Relaxed structures: In3Ga2Al3P8

In In3Ga2Al3P8, one In atom in 6 (site 2 of 3) was replaced by Cd or Tl. All runs used one cell of 32 atoms, in which the atoms and the lattice relaxed.

Cd substituting for In (site 2 of 3) in In3Ga2Al3P8 (Cm), 1 in 6, relaxed in r2SCAN (our DFT code):
32
Lattice="0.0002 7.8856 0.0001 0.6171 -3.9428 -6.8997 -13.0762 -1.9717 0.017" pbc="T T T"
P -4.957 -1.971 -6.377
P -4.977 1.971 -6.377
Al -2.625 -1.973 -6.073
Al -2.639 1.972 -6.076
P -8.463 -3.964 -5.482
P -8.466 0.021 -5.483
In -5.978 -0.007 -5.179
In -5.974 3.95 -5.178
P -11.928 -1.972 -4.615
P -11.926 1.971 -4.627
In -9.433 -1.972 -4.28
Cd -9.462 1.972 -4.227
P -2.349 -1.968 -3.673
P -2.353 1.968 -3.677
In 0.181 1.989 -3.426
In 0.184 5.897 -3.424
P -5.512 0.001 -2.68
P -5.504 3.941 -2.677
Al -3.132 0 -2.551
Al -3.121 3.943 -2.549
P -8.8 -1.972 -1.811
P -8.784 1.972 -1.799
Al -6.411 1.972 -1.682
Al -6.403 5.914 -1.692
P -12.114 -0.003 -0.982
P -12.112 3.945 -0.982
Ga -9.722 0.017 -0.833
Ga -9.722 3.925 -0.833
P -2.371 -0.001 -0.253
P -2.359 3.944 -0.244
Ga -13.064 -1.973 -0.001
Ga -13.049 1.972 -0.014

Cd substituting for In (site 2 of 3) in In3Ga2Al3P8 (Cm), 1 in 6, relaxed in PBEsol (VASP) (doubtful: it relaxed to a cell whose proportions differ from the given one's by over 8%):
32
Lattice="0.0002 7.8586 0 0.6173 -3.9293 -6.8764 -13.0307 -1.965 0.0216" pbc="T T T"
P -4.935 -1.963 -6.356
P -4.957 1.965 -6.353
Al -2.621 1.965 -6.052
Al -2.606 -1.966 -6.049
P -8.432 -3.956 -5.458
P -8.435 0.027 -5.458
In -5.95 -3.92 -5.161
In -5.954 -0.008 -5.163
P -11.882 -1.965 -4.592
P -11.873 1.963 -4.604
In -9.395 -1.965 -4.264
Cd -9.423 1.966 -4.212
P -2.339 -1.962 -3.658
P -2.344 1.961 -3.661
In 0.18 1.982 -3.413
In 0.183 5.875 -3.412
P -5.496 0.002 -2.673
P -5.488 3.928 -2.67
Al -3.121 0 -2.537
Al -3.11 3.929 -2.535
P -8.779 -1.965 -1.802
P -8.765 1.965 -1.798
Al -6.398 1.965 -1.678
Al -6.389 5.893 -1.687
P -12.072 -0.004 -0.975
P -12.07 3.932 -0.975
Ga -9.69 0.018 -0.826
Ga -9.69 3.91 -0.826
P -2.356 -0.002 -0.249
P -2.345 3.93 -0.24
Ga -13.015 -1.967 0.004
Ga -13 1.965 -0.009

Tl substituting for In (site 2 of 3) in In3Ga2Al3P8 (Cm), 1 in 6, relaxed in r2SCAN (our DFT code):
32
Lattice="0 7.9605 0 0.6087 -3.9803 -6.8906 -13.0488 -1.9902 0.0034" pbc="T T T"
P -4.962 -1.99 -6.373
P -4.975 1.99 -6.374
Al -2.631 -1.99 -6.07
Al -2.64 1.99 -6.071
P -8.444 -3.956 -5.495
P -8.445 -0.025 -5.495
In -5.947 -0.002 -5.181
In -5.945 3.983 -5.18
P -11.913 -1.99 -4.617
P -11.957 1.99 -4.622
In -9.413 -1.99 -4.284
Tl -9.415 1.99 -4.276
P -2.352 -1.988 -3.668
P -2.355 1.988 -3.669
In 0.18 -1.984 -3.416
In 0.179 1.984 -3.417
P -5.503 -0.001 -2.677
P -5.497 3.981 -2.676
Al -3.124 0 -2.551
Al -3.115 3.98 -2.549
P -8.784 -1.991 -1.819
P -8.772 1.99 -1.782
Al -6.381 1.991 -1.693
Al -6.39 5.97 -1.698
P -12.097 0 -0.988
P -12.096 3.98 -0.987
Ga -9.71 -0.003 -0.846
Ga -9.71 3.983 -0.846
P -2.368 -0.001 -0.246
P -2.361 3.981 -0.242
Ga -13.034 -1.991 -0.028
Ga -13.026 1.991 -0.02

Tl substituting for In (site 2 of 3) in In3Ga2Al3P8 (Cm), 1 in 6, relaxed in PBEsol (VASP) (doubtful: it relaxed to a cell whose proportions differ from the given one's by over 8%):
32
Lattice="0.0001 7.9399 -0.0001 0.607 -3.9698 -6.8658 -13.0028 -1.9851 0.0043" pbc="T T T"
P -4.942 -1.984 -6.35
P -4.956 1.985 -6.351
Al -2.613 -1.985 -6.046
Al -2.623 1.984 -6.048
P -8.411 -3.945 -5.474
P -8.412 -0.024 -5.474
In -5.921 -0.002 -5.164
In -5.919 3.974 -5.163
P -11.87 -1.985 -4.596
P -11.911 1.985 -4.6
In -9.378 -1.985 -4.269
Tl -9.379 1.985 -4.264
P -2.345 -1.983 -3.652
P -2.348 1.982 -3.653
In 0.178 -1.979 -3.402
In 0.176 1.979 -3.404
P -5.489 -0.001 -2.67
P -5.482 3.971 -2.669
Al -3.113 0 -2.537
Al -3.104 3.97 -2.536
P -8.762 -1.986 -1.812
P -8.75 1.985 -1.777
Al -6.366 1.986 -1.691
Al -6.374 5.954 -1.695
P -12.056 -0.001 -0.983
P -12.054 3.97 -0.983
Ga -9.679 -0.003 -0.845
Ga -9.679 3.972 -0.845
P -2.354 -0.001 -0.243
P -2.347 3.971 -0.239
Ga -12.984 -1.986 -0.027
Ga -12.977 1.985 -0.02
